Relaxed structures: WMoSb2

Films of WMoSb2 with (11-20) faces were cut to different thicknesses. Each has the bulk's composition, and bare surfaces. The in-plane lattice was held at the bulk's, and all atoms relaxed.

The (11-20) surface of WMoSb2 (P-6m2), 3.6 Å film, relaxed in PBE (VASP):
8
Lattice="7.2549 0 0 0 6.1846 0 0 0 14.7861" pbc="T T F"
Sb 1.821 1.283 5.942
Sb 5.434 1.283 5.942
Mo 0 2.939 7.248
W 3.627 5.833 7.271
W 3.627 2.741 7.515
Mo 0 6.031 7.539
Sb 1.821 4.375 8.844
Sb 5.434 4.375 8.844

The (11-20) surface of WMoSb2 (P-6m2), 5.4 Å film, relaxed in PBE (VASP):
12
Lattice="7.2549 0 0 0 6.1846 0 0 0 16.5722" pbc="T T F"
Sb 1.697 0.912 6.045
Sb 5.558 0.912 6.045
W 3.627 2.703 7.072
Mo 0 2.903 7.161
Mo 0 0.291 8.286
W 3.627 0.513 8.286
Sb 1.9 4.537 8.286
Sb 5.355 4.537 8.286
Mo 0 2.903 9.411
W 3.627 2.703 9.501
Sb 1.697 0.912 10.527
Sb 5.558 0.912 10.527

The (11-20) surface of WMoSb2 (P-6m2), 7.1 Å film, relaxed in PBE (VASP):
16
Lattice="7.2549 0 0 0 6.1846 0 0 0 18.3583" pbc="T T F"
Sb 1.644 0.809 5.752
Sb 5.611 0.809 5.752
W 3.627 2.33 6.91
Mo 0 2.627 7.102
Sb 1.929 4.399 8.02
Sb 5.326 4.399 8.02
Mo 0 0.693 8.283
W 3.627 0.424 8.353
W 3.627 3.517 10.005
Mo 0 3.786 10.075
Sb 1.929 1.307 10.339
Sb 5.326 1.307 10.339
Mo 0 5.72 11.257
W 3.627 5.422 11.448
Sb 1.644 3.901 12.606
Sb 5.611 3.901 12.606
